KLiNb2Se4 (P-3m1)

The starting structure is that of KNbS2 (P6_3/mmc), with half of the K replaced by Li and S replaced by Se in one ordered arrangement.

Method
The geometry is from PBEsol (ABINIT, 16 Ha cutoff) under symmetry constraints. Single-point runs followed with the hybrid HSE06@PBE (GPAW). Values from the machine-learned potential SevenNet-0 follow a separate relaxation.

Computing times, on virtual CPUs of a shared server
Method | k-points | One run
PBEsol (ABINIT) | 8×8×2 | 4 min on 1 CPU
HSE06@PBE (GPAW) | 5×5×1 | not given
SevenNet-0 | n/a | under 1 s on 1 CPU
One run is the wall time to compute the 8-atom cell from scratch, at fixed geometry with those k-points, plus any analysis of its bands, orbitals and charges, which differs between methods.

The HSE06@PBE k-mesh misses a band edge, which was reached by a step of 0.11 eV along the PBEsol bands. In PBEsol, the conduction edge lies off the points of symmetry and was only roughly located, which at times puts the electron mass 10% or more off.

Structure
data_KLiNb2Se4
_symmetry_space_group_name_H-M 'P-3m1'
_symmetry_Int_Tables_number 164
_cell_length_a 3.522
_cell_length_b 3.522
_cell_length_c 14.811
_cell_angle_alpha 90
_cell_angle_beta 90
_cell_angle_gamma 120
loop_
_atom_site_label
_atom_site_fract_x
_atom_site_fract_y
_atom_site_fract_z
Li1 0 0 0.5
K1 0 0 0
Se1 0.3333 0.6667 0.3851
Se2 0.3333 0.6667 0.1645
Nb1 0 0 0.2744

Li has 6 Se at 2.65 Å; Nb has 6 Se at 2.61 Å.

Properties
Property | Method and value
Band gap (eV) | PBEsol gives 0.63, HSE06@PBE gives 1.03
Formation energy (eV/atom) | PBEsol gives −1.087, SevenNet-0 gives −1.037
Volume per atom (Å³) | PBEsol gives 19.89, SevenNet-0 gives 20.88
Bulk modulus (GPa) | SevenNet-0 gives 64
Harmonic-mean electron mass (m_e) | PBEsol gives 0.785
Harmonic-mean hole mass (m_e) | PBEsol gives 0.61

In PBEsol the gap is indirect; the valence edge is mainly Nb d; the conduction edge is mainly Nb d.

Stability
At 0 K, SevenNet-0 finds no imaginary vibration in a supercell of 32 atoms.